Relaxed structures: IrCo2NiSi4

In IrCo2NiSi4, every Ni atom was replaced by Ru, Pd or Pt. Each began in the structure of IrCo2NiSi4, and the atoms and the lattice relaxed within its symmetry.

IrCo2NiSi4 (Pmmm), unstable to distortion according to a learned potential, relaxed in PBEsol (VASP):
{"group": "Pmmm", "cell": {"a": 3.153, "b": 3.813, "c": 7.535}, "sites": [["Co", "2q", 0, 0, 0.2479], ["Ir", "1g", 0, 0.5, 0.5], ["Ni", "1e", 0, 0.5, 0], ["Si", "1b", 0.5, 0, 0], ["Si", "1d", 0.5, 0, 0.5], ["Si", "2t", 0.5, 0.5, 0.2362]]}

IrCo2RuSi4 (Pmmm), unstable to distortion according to a learned potential, relaxed in PBEsol (VASP):
{"group": "Pmmm", "cell": {"a": 3.186, "b": 3.839, "c": 7.691}, "sites": [["Co", "2q", 0, 0, 0.2528], ["Ir", "1g", 0, 0.5, 0.5], ["Ru", "1e", 0, 0.5, 0], ["Si", "1b", 0.5, 0, 0], ["Si", "1d", 0.5, 0, 0.5], ["Si", "2t", 0.5, 0.5, 0.2466]]}

IrCo2PdSi4 (Pmmm), unstable to distortion according to a learned potential, relaxed in PBEsol (VASP):
{"group": "Pmmm", "cell": {"a": 3.132, "b": 3.921, "c": 7.891}, "sites": [["Co", "2q", 0, 0, 0.2609], ["Ir", "1g", 0, 0.5, 0.5], ["Pd", "1e", 0, 0.5, 0], ["Si", "1b", 0.5, 0, 0], ["Si", "1d", 0.5, 0, 0.5], ["Si", "2t", 0.5, 0.5, 0.2527]]}

IrCo2PtSi4 (Pmmm), spin-polarized, unstable to distortion according to a learned potential, relaxed in PBEsol (VASP):
{"group": "Pmmm", "cell": {"a": 3.282, "b": 3.85, "c": 7.71}, "sites": [["Co", "2q", 0, 0, 0.2509], ["Ir", "1g", 0, 0.5, 0.5], ["Pt", "1e", 0, 0.5, 0], ["Si", "1b", 0.5, 0, 0], ["Si", "1d", 0.5, 0, 0.5], ["Si", "2t", 0.5, 0.5, 0.2549]]}

IrCo2PtSi4 (Pmmm), held on the lattice of IrCo2NiSi4, spin-polarized, relaxed in r2SCAN (VASP):
{"group": "Pmmm", "cell": {"a": 3.201, "b": 3.783, "c": 7.468}, "sites": [["Co", "2q", 0, 0, 0.2486], ["Ir", "1g", 0, 0.5, 0.5], ["Pt", "1e", 0, 0.5, 0], ["Si", "1b", 0.5, 0, 0], ["Si", "1d", 0.5, 0, 0.5], ["Si", "2t", 0.5, 0.5, 0.254]]}

IrCo2PtSi4 (Pmmm), held on the lattice of IrCo2NiSi4, spin-polarized, relaxed in PBEsol (VASP):
{"group": "Pmmm", "cell": {"a": 3.152, "b": 3.813, "c": 7.536}, "sites": [["Co", "2q", 0, 0, 0.2532], ["Ir", "1g", 0, 0.5, 0.5], ["Pt", "1e", 0, 0.5, 0], ["Si", "1b", 0.5, 0, 0], ["Si", "1d", 0.5, 0, 0.5], ["Si", "2t", 0.5, 0.5, 0.2535]]}
